Orthorhombic AgCuHfSe3 from first principles

This crystal was built from InCuHfSe3 (Cmcm) by replacing In by Ag.

Method
Structure relaxed by PBEsol in our DFT code. Also run on that structure: the hybrid HSE06 (our DFT code). Relaxed separately: the machine-learned potential PET-OMat-S.

Computing times, on virtual CPUs of a shared AMD EPYC server
Method | k-points | One run
PBEsol (our DFT code) | 9×9×3 | 1.8 min on 1 CPU
r2SCAN (our DFT code) | 9×9×3 | 1.9 min on 2 CPUs
r2SCAN-L (VASP) | 9×9×3 | not given
HSE03 (our DFT code) | 5×5×2 | 50 s on 4 CPUs
HSE06 (our DFT code) | 9×9×3 | 47 s on 16 CPUs
PET-OMat-S | n/a | 1 s on 1 CPU
One run is the wall time to compute the 12-atom cell from scratch, at fixed geometry with those k-points, plus any analysis of its bands, orbitals and charges, which differs between methods.

A machine-learned potential finds that this structure, once disturbed, distorts and gains at least 23 meV per atom.

Structure
The crystal is orthorhombic (Cmcm). Its primitive cell in POSCAR format:
AgCuHfSe3
1.0
-3.7422 0 0
-1.8711 6.371 0
0 0 -9.9418
Cu Se Ag Hf
2 6 2 2
Direct
0.5322 0.9357 0.75
0.4678 0.0643 0.25
0.9092 0.1816 0.75
0.0908 0.8184 0.25
0.6435 0.7129 0.9489
0.3565 0.2871 0.0511
0.3565 0.2871 0.4489
0.6435 0.7129 0.5511
0.1993 0.6015 0.75
0.8007 0.3985 0.25
0 0 0
0 0 0.5

Properties
Property | PBEsol | HSE06 | PET-OMat-S
Band gap (eV) | 0.19 | 0.97 | n/a
Formation energy (eV/atom) | −0.652 | n/a | −0.660
Volume per atom (Å³) | 19.75 | n/a | 21.20
Harmonic-mean hole mass (m_e) | n/a | 0.37 | n/a
Highest TO phonon at Γ (cm⁻¹) | 209 | n/a | 202

The PBEsol gap is so narrow that the bands may be crossed or inverted.

Stability
At 0 K, PBEsol finds it unstable against strain.